Computed properties of Ni2CuAl5 (Imm2)

Ni2CuAl5 was built from Ni2AgAl5 (Imm2; itself made from Al by substitution) by replacing Ag by Cu.

We optimised the atoms and lattice with plane-wave r2SCAN in our DFT code, keeping the symmetry. For comparison we relaxed it with the machine-learned potential SevenNet-l3i5 and BEEF-vdW (VASP).

Computing times, on virtual CPUs of a shared AMD EPYC server
Method | k-points | One run
r2SCAN (our DFT code) | 9×9×9 | 2 min on 1 CPU
r2SCAN (VASP) | 9×9×9 | not given
BEEF-vdW (VASP) | 9×9×9 | not given
r2SCAN (our DFT code, second run) | 9×9×9 | 65 s on 1 CPU
HSE06 (our DFT code) | 7×7×7 | 2.7 min on 4 CPUs
SevenNet-l3i5 | n/a | under 1 s on 1 CPU
One run is the wall time to compute the 8-atom cell from scratch, at fixed geometry with those k-points, plus any analysis of its bands, orbitals and charges, which differs between methods.

The properties listed below are for a state with no moment on Ni. BEEF-vdW is a GGA with nonlocal correlation for dispersion forces, fitted with surface chemistry in mind. The density of states is a broadened average over interpolated bands, and can be 20% or more from the value at the Fermi level itself.

Formation energy (eV/atom): r2SCAN gives −0.268, SevenNet-l3i5 gives −0.310, BEEF-vdW gives −0.269
Volume per atom (Å³): r2SCAN gives 13.11, SevenNet-l3i5 gives 13.37, BEEF-vdW gives 13.61
Bulk modulus (GPa): SevenNet-l3i5 gives 118
Density of states at E_F (states/eV per atom): r2SCAN gives 0.37, BEEF-vdW gives 0.42

It has no band gap in r2SCAN. It has none in HSE06 either.

At 0 K, SevenNet-l3i5 finds no imaginary vibration in a supercell of 32 atoms.

The crystal is orthorhombic (Imm2). Its primitive cell in extended XYZ format, in Å:
8
Lattice="0 -3.7386 0 -3.6451 0 0 1.8225 -1.8693 -7.6953" pbc="T T T"
Al 0 -3.739 -0.048
Al 0 -1.869 -1.81
Al -1.823 -1.869 -3.809
Al 0 -1.869 -5.852
Al 0 -3.739 -3.787
Ni 0 -3.739 -7.691
Ni -1.823 -3.739 -2.007
Cu -1.823 -3.739 -5.776